Relaxed structures: ScAu8Ga2

Films of ScAu8Ga2 were cut with (001), (010) or (100) faces. Each has the bulk's composition, and bare surfaces. Indices refer to the conventional cell of the ordered crystal (P-1). The in-plane lattice was held at the bulk's, and all atoms relaxed.

The (001) surface of ScAu8Ga2 (P-1), 14.8 Å film, relaxed in PBEsol:
22
Lattice="5.0751 -0.0005 0 -0.95 4.9491 0 0 0 26.8298" pbc="T T F"
Ga 1.716 3.333 6.668
Au 1.246 0.71 7.052
Au 4.369 2.903 7.46
Au 3.8 0.2 8.214
Au 2.101 2.384 9.171
Sc 0.337 4.608 9.653
Au 4.69 1.892 10.315
Au 2.912 4.171 11.112
Au 2.237 1.447 11.897
Au 0.37 3.629 12.416
Ga -0.147 0.84 12.889
Ga 3.3 2.922 13.941
Au 2.783 0.133 14.414
Au 0.916 2.315 14.933
Au -0.709 4.54 15.717
Au 3.538 1.869 16.515
Sc 1.866 4.103 17.177
Au 1.052 1.378 17.659
Au -0.647 3.562 18.616
Au 3.859 0.859 19.37
Au 1.907 3.052 19.778
Ga 1.437 0.429 20.162

The (010) surface of ScAu8Ga2 (P-1), 9.8 Å film, relaxed in PBEsol:
22
Lattice="5.0395 0.0026 0 -0.6423 7.5178 0 0 0 22.1777" pbc="T T F"
Au -0.302 6.469 6.838
Ga 0.719 3.867 6.967
Au 1.62 1.327 7.246
Au 2.212 6.054 7.336
Au 3.346 3.41 7.87
Sc 4.102 0.763 8.606
Au 0.721 3.065 9.489
Au 4.407 5.543 9.535
Au 1.569 0.385 9.98
Ga 1.93 5.442 10.071
Au 3.199 2.623 10.769
Au 3.37 7.424 11.409
Ga 4.639 4.606 12.106
Au 0.603 2.142 12.198
Au 2.162 4.505 12.643
Au 0.808 6.98 12.689
Sc 3.109 1.767 13.572
Au 3.223 6.638 14.307
Au 4.357 3.994 14.842
Au 0.551 1.2 14.931
Ga 0.811 6.178 15.211
Au 1.832 3.576 15.34

The (100) surface of ScAu8Ga2 (P-1), 9.9 Å film, relaxed in PBEsol:
22
Lattice="7.5452 0.001 0 -0.9201 4.991 0 0 0 22.4599" pbc="T T F"
Au 1.819 0.946 6.798
Ga 4.406 0.83 7.136
Au 2.171 3.576 7.066
Au 4.876 3.419 7.723
Au 6.767 1.242 8.001
Sc -0.066 4.032 8.667
Au 1.672 1.904 9.393
Au 2.534 4.625 9.829
Ga 4.278 2.107 9.959
Au 5.231 4.591 10.372
Au 6.791 2.303 10.932
Au 1.13 0.031 11.528
Au 1.769 2.735 12.088
Ga 3.642 0.227 12.501
Au 4.466 2.7 12.631
Au 6.249 0.43 13.067
Sc -0.479 3.292 13.793
Au 1.154 1.092 14.459
Au 2.124 3.906 14.737
Ga 3.515 1.505 15.324
Au 4.83 3.749 15.394
Au 6.102 1.389 15.662
